Relaxed structures: NbIr

In NbIr, one Nb atom in 12 (site 2 of 2) was replaced by Mg, Cu or Au. All runs used one cell of 24 atoms, in which the atoms and the lattice relaxed.

Mg substituting for Nb (site 2 of 2) in NbIr (Pmma), 1 in 12, relaxed in r2SCAN:
24
Lattice="0.156 2.8849 4.8031 0.156 -2.8849 4.8031 13.7268 0 0.4426" pbc="T T T"
Nb 3.523 0 0.544
Nb 8.069 0 1.91
Nb 12.673 0 1.875
Ir 3.438 -1.448 2.914
Ir 3.438 1.448 2.914
Mg 1.235 0 3.148
Nb 5.826 0 3.517
Ir 12.699 -1.456 4.243
Ir 12.699 1.456 4.243
Ir 8.125 -1.442 4.281
Ir 8.125 1.442 4.281
Nb 10.386 0 4.866
Nb 3.693 0 5.296
Ir 1.372 -1.441 5.466
Ir 1.372 1.441 5.466
Ir 5.912 -1.441 5.956
Ir 5.912 1.441 5.956
Nb 12.776 0 6.584
Nb 8.235 0 6.722
Ir 10.56 -1.452 7.286
Ir 10.56 1.452 7.286
Nb 1.348 0 7.9
Nb 5.944 0 8.301
Nb 10.545 0 9.631

Mg substituting for Nb (site 2 of 2) in NbIr (Pmma), 1 in 12, relaxed in PBEsol:
24
Lattice="0.0935 2.8584 4.791 0.0935 -2.8584 4.791 13.631 0 0.2659" pbc="T T T"
Nb 3.471 0 0.399
Nb 7.994 0 1.779
Nb 12.535 0 1.771
Ir 3.408 -1.432 2.753
Ir 3.408 1.432 2.753
Mg 1.2 0 3.196
Nb 5.735 0 3.381
Ir 12.577 -1.444 4.122
Ir 12.577 1.444 4.122
Ir 8.019 -1.427 4.153
Ir 8.019 1.427 4.153
Nb 10.289 0 4.766
Nb 3.573 0 5.138
Ir 1.274 -1.428 5.534
Ir 1.274 1.428 5.534
Ir 5.801 -1.426 5.809
Ir 5.801 1.426 5.809
Nb 12.586 0 6.471
Nb 8.098 0 6.583
Ir 10.381 -1.438 7.179
Ir 10.381 1.438 7.179
Nb 1.255 0 7.908
Nb 5.788 0 8.16
Nb 10.37 0 9.525

Mg substituting for Nb (site 2 of 2) in NbIr (Pmma), 1 in 12, relaxed in HSE06 (doubtful: this method may have relaxed the cell to another structure than the given one):
24
Lattice="0.2851 2.8883 4.7378 0.2851 -2.8883 4.7378 13.7809 0 0.8037" pbc="T T T"
Nb 3.583 0 0.689
Nb 8.115 0 1.983
Nb 12.865 0 2.371
Ir 3.506 -1.452 3.038
Ir 3.506 1.452 3.038
Mg 1.304 0 3.227
Nb 5.968 0 3.564
Ir 8.266 -1.444 4.302
Ir 8.266 1.444 4.302
Ir 12.733 -1.459 4.735
Ir 12.733 1.459 4.735
Nb 10.44 0 4.906
Nb 3.873 0 5.375
Ir 1.561 -1.44 5.466
Ir 1.561 1.44 5.466
Ir 6.071 -1.443 5.981
Ir 6.071 1.443 5.981
Nb 8.389 0 6.737
Nb 13.15 0 7.048
Ir 10.868 -1.445 7.258
Ir 10.868 1.445 7.258
Nb 1.569 0 7.959
Nb 6.202 0 8.29
Nb 10.743 0 9.646

Mg substituting for Nb (site 2 of 2) in NbIr (Pmma), 1 in 12, relaxed in HSEsol (doubtful: this method may have relaxed the cell to another structure than the given one):
24
Lattice="0.2833 2.8682 4.7122 0.2833 -2.8682 4.7122 13.697 0 0.7989" pbc="T T T"
Nb 3.56 0 0.676
Nb 8.067 0 1.97
Nb 12.789 0 2.362
Ir 3.486 -1.44 3.017
Ir 3.486 1.44 3.017
Mg 1.296 0 3.209
Nb 5.93 0 3.544
Ir 8.215 -1.435 4.278
Ir 8.215 1.435 4.278
Ir 12.658 -1.449 4.711
Ir 12.658 1.449 4.711
Nb 10.378 0 4.885
Nb 3.849 0 5.342
Ir 1.55 -1.43 5.437
Ir 1.55 1.43 5.437
Ir 6.035 -1.433 5.947
Ir 6.035 1.433 5.947
Nb 8.339 0 6.697
Nb 13.069 0 7.011
Ir 10.8 -1.435 7.224
Ir 10.8 1.435 7.224
Nb 1.556 0 7.91
Nb 6.164 0 8.244
Nb 10.678 0 9.6

Cu substituting for Nb (site 2 of 2) in NbIr (Pmma), 1 in 12, relaxed in r2SCAN:
24
Lattice="0.0525 2.8524 4.8203 0.0525 -2.8524 4.8203 13.6597 0 0.1489" pbc="T T T"
Nb 3.461 0 0.3
Nb 7.992 0 1.69
Nb 12.639 0 1.798
Ir 3.379 -1.412 2.656
Ir 3.379 1.412 2.656
Cu 1.203 0 3.278
Nb 5.724 0 3.299
Ir 8.001 -1.427 4.095
Ir 12.604 -1.424 4.099
Ir 8.001 1.427 4.095
Ir 12.604 1.424 4.099
Nb 10.259 0 4.712
Nb 3.457 0 5.037
Ir 1.2 -1.422 5.612
Ir 1.2 1.422 5.612
Ir 5.739 -1.418 5.734
Ir 5.739 1.418 5.734
Nb 8.055 0 6.542
Nb 12.535 0 6.489
Ir 10.356 -1.439 7.155
Ir 10.356 1.439 7.155
Nb 1.219 0 8
Nb 5.716 0 8.103
Nb 10.359 0 9.523

Cu substituting for Nb (site 2 of 2) in NbIr (Pmma), 1 in 12, relaxed in PBEsol:
24
Lattice="0.039 2.8311 4.7984 0.039 -2.8311 4.7984 13.5814 0 0.1108" pbc="T T T"
Nb 3.434 0 0.249
Nb 7.945 0 1.654
Nb 12.548 0 1.756
Ir 3.36 -1.398 2.607
Ir 3.36 1.398 2.607
Cu 1.184 0 3.256
Nb 5.684 0 3.261
Ir 7.945 -1.415 4.053
Ir 12.521 -1.411 4.06
Ir 7.945 1.415 4.053
Ir 12.521 1.411 4.06
Nb 10.2 0 4.687
Nb 3.414 0 4.98
Ir 1.178 -1.412 5.595
Ir 1.178 1.412 5.595
Ir 5.691 -1.407 5.684
Ir 5.691 1.407 5.684
Nb 12.453 0 6.447
Nb 7.987 0 6.488
Ir 10.272 -1.427 7.111
Ir 10.272 1.427 7.111
Nb 1.196 0 7.973
Nb 5.658 0 8.05
Nb 10.276 0 9.474

Cu substituting for Nb (site 2 of 2) in NbIr (Pmma), 1 in 12, relaxed in HSE06:
24
Lattice="0.089 2.8461 4.8013 0.089 -2.8461 4.8013 13.6003 0 0.2526" pbc="T T T"
Nb 3.469 0 0.373
Nb 7.966 0 1.766
Nb 12.626 0 1.876
Ir 3.374 -1.416 2.706
Ir 3.374 1.416 2.706
Cu 1.215 0 3.265
Nb 5.722 0 3.341
Ir 7.992 -1.426 4.144
Ir 7.992 1.426 4.144
Ir 12.56 -1.427 4.159
Ir 12.56 1.427 4.159
Nb 10.204 0 4.744
Nb 3.515 0 5.078
Ir 1.244 -1.416 5.573
Ir 1.244 1.416 5.573
Ir 5.761 -1.418 5.772
Ir 5.761 1.418 5.772
Nb 12.526 0 6.518
Nb 8.08 0 6.593
Ir 10.382 -1.435 7.192
Ir 10.382 1.435 7.192
Nb 1.267 0 7.964
Nb 5.758 0 8.106
Nb 10.368 0 9.548

Cu substituting for Nb (site 2 of 2) in NbIr (Pmma), 1 in 12, relaxed in HSEsol:
24
Lattice="0.0799 2.8263 4.7717 0.0799 -2.8263 4.7717 13.513 0 0.2268" pbc="T T T"
Nb 3.444 0 0.348
Nb 7.91 0 1.743
Nb 12.535 0 1.842
Ir 3.349 -1.404 2.671
Ir 3.349 1.404 2.671
Cu 1.202 0 3.237
Nb 5.678 0 3.313
Ir 7.937 -1.416 4.106
Ir 12.479 -1.415 4.114
Ir 7.937 1.416 4.106
Ir 12.479 1.415 4.114
Nb 10.148 0 4.712
Nb 3.475 0 5.026
Ir 1.226 -1.408 5.538
Ir 1.226 1.408 5.538
Ir 5.713 -1.408 5.725
Ir 5.713 1.408 5.725
Nb 8.012 0 6.535
Nb 12.435 0 6.465
Ir 10.296 -1.425 7.138
Ir 10.296 1.425 7.138
Nb 1.243 0 7.908
Nb 5.707 0 8.05
Nb 10.287 0 9.481

Au substituting for Nb (site 2 of 2) in NbIr (Pmma), 1 in 12, relaxed in r2SCAN:
24
Lattice="0.0263 2.8537 4.8389 0.0263 -2.8537 4.8389 13.7393 0 0.0748" pbc="T T T"
Nb 3.489 0 0.209
Nb 8.045 0 1.64
Nb 12.624 0 1.731
Ir 3.451 -1.419 2.585
Ir 3.451 1.419 2.585
Nb 5.767 0 3.242
Au 1.181 0 3.277
Ir 8.026 -1.424 4.063
Ir 12.608 -1.436 4.093
Ir 8.026 1.424 4.063
Ir 12.608 1.436 4.093
Nb 10.291 0 4.696
Nb 3.47 0 5.025
Ir 1.167 -1.43 5.669
Ir 5.752 -1.416 5.694
Ir 1.167 1.43 5.669
Ir 5.752 1.416 5.694
Nb 8.054 0 6.522
Nb 12.582 0 6.513
Ir 10.365 -1.433 7.144
Ir 10.365 1.433 7.144
Nb 1.205 0 8.065
Nb 5.721 0 8.096
Nb 10.335 0 9.52

Au substituting for Nb (site 2 of 2) in NbIr (Pmma), 1 in 12, relaxed in PBEsol:
24
Lattice="0.02 2.834 4.8154 0.02 -2.834 4.8154 13.657 0 0.0569" pbc="T T T"
Nb 3.461 0 0.181
Nb 7.996 0 1.624
Nb 12.539 0 1.696
Ir 3.427 -1.408 2.551
Ir 3.427 1.408 2.551
Nb 5.726 0 3.219
Au 1.168 0 3.253
Ir 7.973 -1.414 4.037
Ir 7.973 1.414 4.037
Ir 12.53 -1.424 4.06
Ir 12.53 1.424 4.06
Nb 10.232 0 4.684
Nb 3.443 0 4.978
Ir 1.158 -1.418 5.637
Ir 1.158 1.418 5.637
Ir 5.711 -1.406 5.659
Ir 5.711 1.406 5.659
Nb 7.999 0 6.481
Nb 12.501 0 6.468
Ir 10.29 -1.423 7.113
Ir 10.29 1.423 7.113
Nb 1.184 0 8.024
Nb 5.676 0 8.051
Nb 10.262 0 9.483

Au substituting for Nb (site 2 of 2) in NbIr (Pmma), 1 in 12, relaxed in HSE06:
24
Lattice="0.0376 2.843 4.8209 0.0376 -2.843 4.8209 13.6715 0 0.1068" pbc="T T T"
Nb 3.492 0 0.218
Nb 8.004 0 1.667
Nb 12.574 0 1.757
Ir 3.433 -1.415 2.581
Ir 3.433 1.415 2.581
Nb 5.745 0 3.24
Au 1.184 0 3.268
Ir 7.998 -1.417 4.074
Ir 12.551 -1.432 4.099
Ir 7.998 1.417 4.074
Ir 12.551 1.432 4.099
Nb 10.24 0 4.697
Nb 3.477 0 5.014
Ir 1.173 -1.425 5.647
Ir 1.173 1.425 5.647
Ir 5.739 -1.411 5.688
Ir 5.739 1.411 5.688
Nb 8.029 0 6.535
Nb 12.528 0 6.517
Ir 10.336 -1.428 7.143
Ir 10.336 1.428 7.143
Nb 1.217 0 8.031
Nb 5.714 0 8.07
Nb 10.298 0 9.505

Au substituting for Nb (site 2 of 2) in NbIr (Pmma), 1 in 12, relaxed in HSEsol:
24
Lattice="0.0352 2.8242 4.7927 0.0352 -2.8242 4.7927 13.5882 0 0.1" pbc="T T T"
Nb 3.47 0 0.203
Nb 7.954 0 1.655
Nb 12.495 0 1.739
Ir 3.408 -1.404 2.556
Ir 3.408 1.404 2.556
Au 1.175 0 3.245
Nb 5.706 0 3.216
Ir 7.947 -1.407 4.049
Ir 7.947 1.407 4.049
Ir 12.477 -1.422 4.07
Ir 12.477 1.422 4.07
Nb 10.182 0 4.676
Nb 3.453 0 4.975
Ir 1.166 -1.415 5.611
Ir 1.166 1.415 5.611
Ir 5.701 -1.401 5.652
Ir 5.701 1.401 5.652
Nb 7.976 0 6.495
Nb 12.45 0 6.474
Ir 10.268 -1.419 7.105
Ir 10.268 1.419 7.105
Nb 1.201 0 7.981
Nb 5.677 0 8.022
Nb 10.231 0 9.455
